Relaxed structures: Cd3Hg2SSe4

A uniaxial stress strained Cd3Hg2SSe4 along [0001]. Positive strain is tensile. Indices refer to the conventional cell of the ordered crystal (R3m). The atoms and the rest of the lattice relaxed, so that the only stress is the imposed one.

Cd3Hg2SSe4 (R3m), relaxed in MS-PBEl (VASP):
{"group": "R3m", "cell": {"a": 4.344, "c": 53.091}, "sites": [["Cd", "3a", 0, 0, 0.2022], ["Cd", "3a", 0, 0, 0.5981], ["Cd", "3a", 0, 0, 0.999], ["Hg", "3a", 0, 0, 0.3998], ["Hg", "3a", 0, 0, 0.8011], ["S", "3a", 0, 0, 0.5497], ["Se", "3a", 0, 0, 0.1517], ["Se", "3a", 0, 0, 0.3493], ["Se", "3a", 0, 0, 0.7507], ["Se", "3a", 0, 0, 0.9486]]}

Cd3Hg2SSe4 (R3m), -1% uniaxial strain along [0001], relaxed in r2SCAN (VASP):
{"group": "R3m", "cell": {"a": 4.334, "c": 52.355}, "sites": [["Cd", "3a", 0, 0, 0.2028], ["Cd", "3a", 0, 0, 0.5981], ["Cd", "3a", 0, 0, 0.9989], ["Hg", "3a", 0, 0, 0.3998], ["Hg", "3a", 0, 0, 0.8014], ["S", "3a", 0, 0, 0.5495], ["Se", "3a", 0, 0, 0.1521], ["Se", "3a", 0, 0, 0.3487], ["Se", "3a", 0, 0, 0.7505], ["Se", "3a", 0, 0, 0.9482]]}

Cd3Hg2SSe4 (R3m), -1% uniaxial strain along [0001], relaxed in PBEsol (VASP):
{"group": "R3m", "cell": {"a": 4.302, "c": 51.928}, "sites": [["Cd", "3a", 0, 0, 0.2029], ["Cd", "3a", 0, 0, 0.5981], ["Cd", "3a", 0, 0, 0.9988], ["Hg", "3a", 0, 0, 0.3998], ["Hg", "3a", 0, 0, 0.8015], ["S", "3a", 0, 0, 0.5494], ["Se", "3a", 0, 0, 0.1521], ["Se", "3a", 0, 0, 0.3488], ["Se", "3a", 0, 0, 0.7506], ["Se", "3a", 0, 0, 0.9481]]}

Cd3Hg2SSe4 (R3m), -1% uniaxial strain along [0001], relaxed in MS-PBEl (VASP):
{"group": "R3m", "cell": {"a": 4.357, "c": 52.56}, "sites": [["Cd", "3a", 0, 0, 0.2023], ["Cd", "3a", 0, 0, 0.5982], ["Cd", "3a", 0, 0, 0.9991], ["Hg", "3a", 0, 0, 0.4001], ["Hg", "3a", 0, 0, 0.8014], ["S", "3a", 0, 0, 0.5494], ["Se", "3a", 0, 0, 0.1515], ["Se", "3a", 0, 0, 0.3492], ["Se", "3a", 0, 0, 0.7506], ["Se", "3a", 0, 0, 0.9483]]}

Cd3Hg2SSe4 (R3m), +1% uniaxial strain along [0001], relaxed in r2SCAN (VASP):
{"group": "R3m", "cell": {"a": 4.307, "c": 53.412}, "sites": [["Cd", "3a", 0, 0, 0.2024], ["Cd", "3a", 0, 0, 0.5978], ["Cd", "3a", 0, 0, 0.9986], ["Hg", "3a", 0, 0, 0.3993], ["Hg", "3a", 0, 0, 0.8009], ["S", "3a", 0, 0, 0.55], ["Se", "3a", 0, 0, 0.1524], ["Se", "3a", 0, 0, 0.3491], ["Se", "3a", 0, 0, 0.7509], ["Se", "3a", 0, 0, 0.9486]]}

Cd3Hg2SSe4 (R3m), +1% uniaxial strain along [0001], relaxed in PBEsol (VASP):
{"group": "R3m", "cell": {"a": 4.275, "c": 52.977}, "sites": [["Cd", "3a", 0, 0, 0.0015], ["Cd", "3a", 0, 0, 0.4022], ["Cd", "3a", 0, 0, 0.7975], ["Hg", "3a", 0, 0, 0.199], ["Hg", "3a", 0, 0, 0.6006], ["S", "3a", 0, 0, 0.4501], ["Se", "3a", 0, 0, 0.0514], ["Se", "3a", 0, 0, 0.2491], ["Se", "3a", 0, 0, 0.6508], ["Se", "3a", 0, 0, 0.8476]]}

Cd3Hg2SSe4 (R3m), +1% uniaxial strain along [0001], relaxed in MS-PBEl (VASP):
{"group": "R3m", "cell": {"a": 4.332, "c": 53.622}, "sites": [["Cd", "3a", 0, 0, 0.202], ["Cd", "3a", 0, 0, 0.598], ["Cd", "3a", 0, 0, 0.9988], ["Hg", "3a", 0, 0, 0.3996], ["Hg", "3a", 0, 0, 0.8008], ["S", "3a", 0, 0, 0.5499], ["Se", "3a", 0, 0, 0.1518], ["Se", "3a", 0, 0, 0.3495], ["Se", "3a", 0, 0, 0.7508], ["Se", "3a", 0, 0, 0.9487]]}

Cd3Hg2SSe4 (R3m), +2% uniaxial strain along [0001], relaxed in r2SCAN (VASP):
{"group": "R3m", "cell": {"a": 4.294, "c": 53.941}, "sites": [["Cd", "3a", 0, 0, 0.2022], ["Cd", "3a", 0, 0, 0.5977], ["Cd", "3a", 0, 0, 0.9984], ["Hg", "3a", 0, 0, 0.3991], ["Hg", "3a", 0, 0, 0.8007], ["S", "3a", 0, 0, 0.5502], ["Se", "3a", 0, 0, 0.1526], ["Se", "3a", 0, 0, 0.3493], ["Se", "3a", 0, 0, 0.751], ["Se", "3a", 0, 0, 0.9488]]}

Cd3Hg2SSe4 (R3m), +2% uniaxial strain along [0001], relaxed in PBEsol (VASP):
{"group": "R3m", "cell": {"a": 4.261, "c": 53.501}, "sites": [["Cd", "3a", 0, 0, 0.0017], ["Cd", "3a", 0, 0, 0.4024], ["Cd", "3a", 0, 0, 0.7977], ["Hg", "3a", 0, 0, 0.1992], ["Hg", "3a", 0, 0, 0.6009], ["S", "3a", 0, 0, 0.4499], ["Se", "3a", 0, 0, 0.0512], ["Se", "3a", 0, 0, 0.2489], ["Se", "3a", 0, 0, 0.6506], ["Se", "3a", 0, 0, 0.8474]]}

Cd3Hg2SSe4 (R3m), +2% uniaxial strain along [0001], relaxed in MS-PBEl (VASP):
{"group": "R3m", "cell": {"a": 4.32, "c": 54.153}, "sites": [["Cd", "3a", 0, 0, 0.2019], ["Cd", "3a", 0, 0, 0.5978], ["Cd", "3a", 0, 0, 0.9986], ["Hg", "3a", 0, 0, 0.3994], ["Hg", "3a", 0, 0, 0.8006], ["S", "3a", 0, 0, 0.5501], ["Se", "3a", 0, 0, 0.152], ["Se", "3a", 0, 0, 0.3497], ["Se", "3a", 0, 0, 0.751], ["Se", "3a", 0, 0, 0.9489]]}

Cd3Hg2SSe4 (R3m), +2% uniaxial strain along [0001], other dimensions held, relaxed in r2SCAN (VASP):
{"group": "R3m", "cell": {"a": 4.321, "c": 53.941}, "sites": [["Cd", "3a", 0, 0, 0.2023], ["Cd", "3a", 0, 0, 0.5978], ["Cd", "3a", 0, 0, 0.9985], ["Hg", "3a", 0, 0, 0.3993], ["Hg", "3a", 0, 0, 0.8008], ["S", "3a", 0, 0, 0.5501], ["Se", "3a", 0, 0, 0.1524], ["Se", "3a", 0, 0, 0.3492], ["Se", "3a", 0, 0, 0.7509], ["Se", "3a", 0, 0, 0.9487]]}

Cd3Hg2SSe4 (R3m), +2% uniaxial strain along [0001], other dimensions held, relaxed in PBEsol (VASP):
{"group": "R3m", "cell": {"a": 4.288, "c": 53.501}, "sites": [["Cd", "3a", 0, 0, 0.0016], ["Cd", "3a", 0, 0, 0.4023], ["Cd", "3a", 0, 0, 0.7976], ["Hg", "3a", 0, 0, 0.1991], ["Hg", "3a", 0, 0, 0.6007], ["S", "3a", 0, 0, 0.45], ["Se", "3a", 0, 0, 0.0513], ["Se", "3a", 0, 0, 0.249], ["Se", "3a", 0, 0, 0.6507], ["Se", "3a", 0, 0, 0.8476]]}

Cd3Hg2SSe4 (R3m), +2% uniaxial strain along [0001], other dimensions held, relaxed in MS-PBEl (VASP):
{"group": "R3m", "cell": {"a": 4.344, "c": 54.153}, "sites": [["Cd", "3a", 0, 0, 0.202], ["Cd", "3a", 0, 0, 0.598], ["Cd", "3a", 0, 0, 0.9987], ["Hg", "3a", 0, 0, 0.3995], ["Hg", "3a", 0, 0, 0.8007], ["S", "3a", 0, 0, 0.5501], ["Se", "3a", 0, 0, 0.1519], ["Se", "3a", 0, 0, 0.3496], ["Se", "3a", 0, 0, 0.7508], ["Se", "3a", 0, 0, 0.9488]]}
